Relaxed structures: LaRu2Sb2

In LaRu2Sb2, one Ru atom in 12 (5-fold site) was replaced by Mn or Pt. All runs used one cell of 30 atoms, in which the atoms and the lattice relaxed.

LaRu2Sb2 (Cmme), relaxed in r2SCAN:
{"group": "Cmme", "cell": {"a": 6.46, "b": 6.463, "c": 10.366}, "sites": [["La", "4g", 0, 0.25, 0.2489], ["Ru", "4a", 0.25, 0, 0], ["Ru", "4g", 0, 0.25, 0.624], ["Sb", "4b", 0.25, 0, 0.5], ["Sb", "4g", 0, 0.25, 0.8732]]}

LaRu2Sb2 (Cmme), relaxed in PBEsol:
{"group": "Cmme", "cell": {"a": 6.397, "b": 6.402, "c": 10.321}, "sites": [["La", "4g", 0, 0.25, 0.2488], ["Ru", "4a", 0.25, 0, 0], ["Ru", "4g", 0, 0.25, 0.6245], ["Sb", "4b", 0.25, 0, 0.5], ["Sb", "4g", 0, 0.25, 0.8725]]}

LaRu2Sb2 (started in Cmme), relaxed in HSE06:
{"group": "P4/nmm", "origin": 2, "cell": {"a": 4.551, "c": 10.256}, "sites": [["La", "2c", 0.25, 0.25, 0.7504], ["Ru", "2a", 0.25, 0.75, 0], ["Ru", "2c", 0.25, 0.25, 0.3763], ["Sb", "2b", 0.25, 0.75, 0.5], ["Sb", "2c", 0.25, 0.25, 0.126]]}

LaRu2Sb2 (Cmme), relaxed in HISS:
{"group": "Cmme", "cell": {"a": 6.433, "b": 6.435, "c": 10.172}, "sites": [["La", "4g", 0, 0.25, 0.7504], ["Ru", "4a", 0.25, 0, 0], ["Ru", "4g", 0, 0.25, 0.3768], ["Sb", "4b", 0.25, 0, 0.5], ["Sb", "4g", 0, 0.25, 0.1251]]}

Mn substituting for Ru (5-fold site) in LaRu2Sb2 (Cmme), 1 in 12, spin-polarized, relaxed in r2SCAN:
{"group": "Cmm2", "cell": {"a": 6.471, "b": 19.409, "c": 10.412}, "sites": [["La", "2a", 0, 0, 0.2466], ["La", "2b", 0, 0.5, 0.7526], ["La", "4e", 0, 0.1694, 0.7497], ["La", "4e", 0, 0.3316, 0.2485], ["Mn", "2a", 0, 0, 0.6241], ["Ru", "2b", 0, 0.5, 0.3772], ["Ru", "4c", 0.25, 0.25, 0.0009], ["Ru", "4e", 0, 0.1672, 0.3763], ["Ru", "4e", 0, 0.3327, 0.6246], ["Ru", "8f", 0.2476, 0.4162, 0.9997], ["Sb", "2a", 0, 0, 0.8798], ["Sb", "2b", 0, 0.5, 0.1283], ["Sb", "4c", 0.25, 0.25, 0.5001], ["Sb", "4e", 0, 0.1661, 0.1273], ["Sb", "4e", 0, 0.3327, 0.8731], ["Sb", "8f", 0.2461, 0.4148, 0.4979]]}

Mn substituting for Ru (5-fold site) in LaRu2Sb2 (Cmme), 1 in 12, spin-polarized, relaxed in PBEsol:
{"group": "Cmm2", "cell": {"a": 6.397, "b": 19.202, "c": 10.318}, "sites": [["La", "2a", 0, 0, 0.247], ["La", "2b", 0, 0.5, 0.7522], ["La", "4e", 0, 0.1682, 0.7515], ["La", "4e", 0, 0.3332, 0.2492], ["Mn", "2a", 0, 0, 0.623], ["Ru", "2b", 0, 0.5, 0.3762], ["Ru", "4c", 0.25, 0.25, 0.0004], ["Ru", "4e", 0, 0.1669, 0.3759], ["Ru", "4e", 0, 0.3335, 0.6245], ["Ru", "8f", 0.2499, 0.0832, 0.999], ["Sb", "2a", 0, 0, 0.8706], ["Sb", "2b", 0, 0.5, 0.1275], ["Sb", "4c", 0.25, 0.25, 0.5004], ["Sb", "4e", 0, 0.1662, 0.1276], ["Sb", "4e", 0, 0.3332, 0.8726], ["Sb", "8f", 0.2496, 0.0834, 0.5007]]}

Mn substituting for Ru (5-fold site) in LaRu2Sb2 (Cmme), 1 in 12, spin-polarized, relaxed in HSE06:
{"group": "Cmm2", "cell": {"a": 6.447, "b": 19.334, "c": 10.354}, "sites": [["La", "2a", 0, 0, 0.2476], ["La", "2b", 0, 0.5, 0.7498], ["La", "4e", 0, 0.1695, 0.748], ["La", "4e", 0, 0.3304, 0.2484], ["Mn", "2a", 0, 0, 0.6272], ["Ru", "2b", 0, 0.5, 0.3768], ["Ru", "4c", 0.25, 0.25, 0.0015], ["Ru", "4e", 0, 0.1677, 0.3767], ["Ru", "4e", 0, 0.3329, 0.625], ["Ru", "8f", 0.2465, 0.4159, 0.0002], ["Sb", "2a", 0, 0, 0.8862], ["Sb", "2b", 0, 0.5, 0.1279], ["Sb", "4c", 0.25, 0.25, 0.5013], ["Sb", "4e", 0, 0.1661, 0.1269], ["Sb", "4e", 0, 0.3323, 0.8741], ["Sb", "8f", 0.2437, 0.4138, 0.495]]}

Mn substituting for Ru (5-fold site) in LaRu2Sb2 (Cmme), 1 in 12, spin-polarized, relaxed in HISS:
{"group": "Cmm2", "cell": {"a": 6.447, "b": 19.347, "c": 10.272}, "sites": [["La", "2a", 0, 0, 0.2477], ["La", "2b", 0, 0.5, 0.7494], ["La", "4e", 0, 0.1696, 0.7483], ["La", "4e", 0, 0.3303, 0.2475], ["Mn", "2a", 0, 0, 0.6265], ["Ru", "2b", 0, 0.5, 0.3772], ["Ru", "4c", 0.25, 0.25, 0.0017], ["Ru", "4e", 0, 0.168, 0.3773], ["Ru", "4e", 0, 0.3329, 0.625], ["Ru", "8f", 0.2468, 0.416, 0.0004], ["Sb", "2a", 0, 0, 0.888], ["Sb", "2b", 0, 0.5, 0.1272], ["Sb", "4c", 0.25, 0.25, 0.5018], ["Sb", "4e", 0, 0.166, 0.126], ["Sb", "4e", 0, 0.3325, 0.8755], ["Sb", "8f", 0.2424, 0.4132, 0.4939]]}

Pt substituting for Ru (5-fold site) in LaRu2Sb2 (Cmme), 1 in 12, relaxed in r2SCAN:
{"group": "Cmm2", "cell": {"a": 6.454, "b": 19.353, "c": 10.44}, "sites": [["La", "2a", 0, 0, 0.2497], ["La", "2b", 0, 0.5, 0.7489], ["La", "4e", 0, 0.1669, 0.7482], ["La", "4e", 0, 0.3316, 0.248], ["Pt", "2a", 0, 0, 0.6305], ["Ru", "2b", 0, 0.5, 0.3778], ["Ru", "4c", 0.25, 0.25, 0.9998], ["Ru", "4e", 0, 0.1659, 0.3757], ["Ru", "4e", 0, 0.3335, 0.6238], ["Ru", "8f", 0.2476, 0.4162, 0.0006], ["Sb", "2a", 0, 0, 0.8821], ["Sb", "2b", 0, 0.5, 0.1289], ["Sb", "4c", 0.25, 0.25, 0.4993], ["Sb", "4e", 0, 0.1667, 0.1269], ["Sb", "4e", 0, 0.3331, 0.8721], ["Sb", "8f", 0.2472, 0.4154, 0.498]]}

Pt substituting for Ru (5-fold site) in LaRu2Sb2 (Cmme), 1 in 12, relaxed in PBEsol:
{"group": "Cmm2", "cell": {"a": 6.394, "b": 19.173, "c": 10.388}, "sites": [["La", "2a", 0, 0, 0.2492], ["La", "2b", 0, 0.5, 0.7496], ["La", "4e", 0, 0.1669, 0.7486], ["La", "4e", 0, 0.3317, 0.2478], ["Pt", "2a", 0, 0, 0.6319], ["Ru", "2b", 0, 0.5, 0.3772], ["Ru", "4c", 0.25, 0.25, 0.9996], ["Ru", "4e", 0, 0.1659, 0.3748], ["Ru", "4e", 0, 0.3333, 0.624], ["Ru", "8f", 0.2471, 0.416, 0.0007], ["Sb", "2a", 0, 0, 0.882], ["Sb", "2b", 0, 0.5, 0.1296], ["Sb", "4c", 0.25, 0.25, 0.4989], ["Sb", "4e", 0, 0.1668, 0.1274], ["Sb", "4e", 0, 0.333, 0.8711], ["Sb", "8f", 0.2475, 0.4155, 0.4983]]}

Pt substituting for Ru (5-fold site) in LaRu2Sb2 (Cmme), 1 in 12, relaxed in HSE06:
{"group": "Cmm2", "cell": {"a": 6.429, "b": 19.275, "c": 10.338}, "sites": [["La", "2a", 0, 0, 0.2511], ["La", "2b", 0, 0.5, 0.7475], ["La", "4e", 0, 0.1672, 0.7476], ["La", "4e", 0, 0.3315, 0.2487], ["Pt", "2a", 0, 0, 0.6293], ["Ru", "2b", 0, 0.5, 0.3781], ["Ru", "4c", 0.25, 0.25, 0.9998], ["Ru", "4e", 0, 0.1661, 0.376], ["Ru", "4e", 0, 0.3337, 0.6237], ["Ru", "8f", 0.2482, 0.4164, 0.0008], ["Sb", "2a", 0, 0, 0.8826], ["Sb", "2b", 0, 0.5, 0.128], ["Sb", "4c", 0.25, 0.25, 0.4998], ["Sb", "4e", 0, 0.1667, 0.1261], ["Sb", "4e", 0, 0.3333, 0.8734], ["Sb", "8f", 0.247, 0.4152, 0.4975]]}

Pt substituting for Ru (5-fold site) in LaRu2Sb2 (Cmme), 1 in 12, relaxed in HISS:
{"group": "Cmm2", "cell": {"a": 6.431, "b": 19.282, "c": 10.242}, "sites": [["La", "2a", 0, 0, 0.2515], ["La", "2b", 0, 0.5, 0.7474], ["La", "4e", 0, 0.1673, 0.7479], ["La", "4e", 0, 0.3315, 0.2485], ["Pt", "2a", 0, 0, 0.6277], ["Ru", "2b", 0, 0.5, 0.3786], ["Ru", "4c", 0.25, 0.25, 0.9999], ["Ru", "4e", 0, 0.1662, 0.3767], ["Ru", "4e", 0, 0.3339, 0.6234], ["Ru", "8f", 0.2486, 0.4165, 0.0008], ["Sb", "2a", 0, 0, 0.8828], ["Sb", "2b", 0, 0.5, 0.127], ["Sb", "4c", 0.25, 0.25, 0.5001], ["Sb", "4e", 0, 0.1666, 0.1251], ["Sb", "4e", 0, 0.3335, 0.8746], ["Sb", "8f", 0.247, 0.4152, 0.4974]]}
